Tetragonal Ti2Ni2GaBi from first principles

This crystal was derived from Hf2Ni2GaBi (I-42d) by replacing Hf by Ti.

The geometry is from HSE06 (VASP, 450 eV cutoff) under symmetry constraints. Values from r2SCAN (VASP), the machine-learned potential SevenNet-l3i5 and PBEsol (VASP) follow a separate relaxation.

Computing times, on virtual CPUs of a shared Intel Xeon server
Method | k-points | One run
HSE06 (VASP) | 2×2×2 | not given
PBEsol (VASP) | 6×6×6 | not given
r2SCAN (VASP) | 6×6×6 | not given
SevenNet-l3i5 | n/a | under 1 s on 1 CPU
PBEsol+DMFT (w2dynamics) | 6×6×6 | 13 min on 8 CPUs
One run is the wall time to compute the 12-atom cell from scratch, at fixed geometry with those k-points, plus any analysis of its bands, orbitals and charges, which differs between methods. Semilocal runs correct the energies, forces and stresses of HSE06 (VASP) for a coarse k-mesh, and a single run's time leaves them out. DMFT's k-points and times are for primitive cells, which can have fewer atoms, and one run covers its bands and all the iterations of its loop.

The properties listed below are for a state with no moment on Ni. Spin-orbit coupling is left out of the properties listed below, though the crystal holds Bi. The HSE06 k-mesh is coarse, which can put its gap about 0.1 eV off.

{"space_group": "I-42d (No. 122)", "abc_angstrom": [5.833, 5.833, 11.643], "angles": [90, 90, 90], "sites": [["Ni", "8d", 0.25, 0.2641, 0.375], ["Ga", "4a", 0, 0, 0], ["Ti", "8c", 0, 0, 0.24], ["Bi", "4b", 0, 0, 0.5]]}

At 0 K, SevenNet-l3i5 finds no imaginary vibration at the zone centre.

Property | Method and value
Band gap (eV) | HSE06 gives 0.66, r2SCAN gives 0.52, PBEsol gives 0.44
Formation energy (eV/atom) | HSE06 gives −0.489, r2SCAN gives −0.469, SevenNet-l3i5 gives −0.396, PBEsol gives −0.450
Volume per atom (Å³) | HSE06 gives 16.51, r2SCAN gives 16.72, SevenNet-l3i5 gives 17.29, PBEsol gives 16.41
Bulk modulus (GPa) | SevenNet-l3i5 gives 109
Harmonic-mean electron mass (m_e) | r2SCAN gives 0.812, PBEsol gives 0.758
Harmonic-mean hole mass (m_e) | r2SCAN gives 0.87, PBEsol gives 0.95

In HSE06 the gap is direct; the valence edge is mainly Ti d; the conduction edge is mainly Ti d and Ni d. PBEsol in the program GPAW has no result, as it didn't converge within the allowed steps. Dynamical mean-field theory (PBEsol+DMFT in w2dynamics; U = 8.5 eV and J = 0.93 eV on Ni d; U = 3.7 eV and J = 0.57 eV on Ti d) describes the paramagnet at 600 K. Such results depend on U and J, and a gap is typically 0.6 eV off. The paramagnet is an insulator, whose states are 69% Ni and Ti d just below the gap and 88% just above. It has a gap of about 0.3 eV and no large unscreened d moment.